Crystal record: Hf3Zr6W4Ni (P63/mmc)

The starting structure is that of Hf9Mo4Ni (P63/mmc), with Mo replaced by W, and the Hf on one of its sites replaced by Zr.

VASP relaxed the atoms and the lattice in PBE, with PBE PAW potentials (Ni_pv, Zr_sv, Hf_pv, W_sv), a 520 eV cutoff, Gaussian smearing of 0.1 eV and 4×4×3 k-points along the computed cell's own vectors. The spins are collinear and spin–orbit coupling is left out, so no moment has an orbital part. An atom's moment is the part within a sphere round it, so the atoms' moments needn't add up to the cell's.

Computing times, on virtual CPUs of a shared Intel Xeon server
Method | k-points | Work | Runs | Total CPU time
PBE (VASP) | 4×4×3 | 1 cell of 28 atoms, relaxed | 3 | 3.9 h
A total includes any relaxation, mostly from another method's geometry, and further runs for band edges, spin states, other properties or references, whose cells and meshes can differ.

The PBE formation energy is against the pure elements, each relaxed by the same method, and has no fitted corrections. In a test on known compounds, such values lay typically 0.05 eV per atom from measured enthalpies, and over 0.18 in one case of ten. It doesn't show whether the crystal is stable against other compounds.

The crystal is hexagonal (P63/mmc). Its 28-atom cell in JSON:
{"lattice_angstrom": [[8.7489, 0.0, 0.0], [-4.3744, 7.5767, 0.0], [0.0, 0.0, 8.535]], "species": ["Ni", "Ni", "Zr", "Zr", "Zr", "Zr", "Zr", "Zr", "Zr", "Zr", "Zr", "Zr", "Zr", "Zr", "Hf", "Hf", "Hf", "Hf", "Hf", "Hf", "W", "W", "W", "W", "W", "W", "W", "W"], "fractional": [[0.3333, 0.6667, 0.25], [0.6667, 0.3333, 0.75], [0.1996, 0.8004, 0.4429], [0.1996, 0.3991, 0.4429], [0.6009, 0.8004, 0.4429], [0.8004, 0.1996, 0.5571], [0.8004, 0.6009, 0.5571], [0.3991, 0.1996, 0.5571], [0.8004, 0.1996, 0.9429], [0.8004, 0.6009, 0.9429], [0.3991, 0.1996, 0.9429], [0.1996, 0.8004, 0.0571], [0.1996, 0.3991, 0.0571], [0.6009, 0.8004, 0.0571], [0.5431, 0.4569, 0.25], [0.5431, 0.0861, 0.25], [0.9139, 0.4569, 0.25], [0.4569, 0.5431, 0.75], [0.4569, 0.9139, 0.75], [0.0861, 0.5431, 0.75], [0.8888, 0.1112, 0.25], [0.8888, 0.7776, 0.25], [0.2224, 0.1112, 0.25], [0.1112, 0.8888, 0.75], [0.1112, 0.2224, 0.75], [0.7776, 0.8888, 0.75], [0.0, 0.0, 0.5], [0.0, 0.0, 0.0]]}

Spin moments in μB, in the same order of atoms:
PBE: 0.00 0.00 0.00 0.00 0.00 0.00 0.00 0.00 0.00 0.00 0.00 0.00 0.00 0.00 0.00 0.00 0.00 0.00 0.00 0.00 0.00 0.00 0.00 0.00 0.00 0.00 0.00 0.00

Net spin moment of the 28-atom cell: PBE gives 0.00 μB
Formation energy: PBE gives −0.130 eV/atom
Volume: PBE gives 20.21 Å³ per atom

In PBE the state given has no atom with a moment of 0.1 μB or more, and no gap or one of under 0.1 eV. Its spins started with sizes of 1.5 μB on Ni. The crystal was first relaxed from a start with parallel spins, and one other pattern of signs was then tried at that geometry. That ended with much the same moments as the first. An order that wasn't tried may lie lower. The relaxation kept the symmetry of the atoms and their starting spins. Any distortions of under 0.02 Å were then averaged out.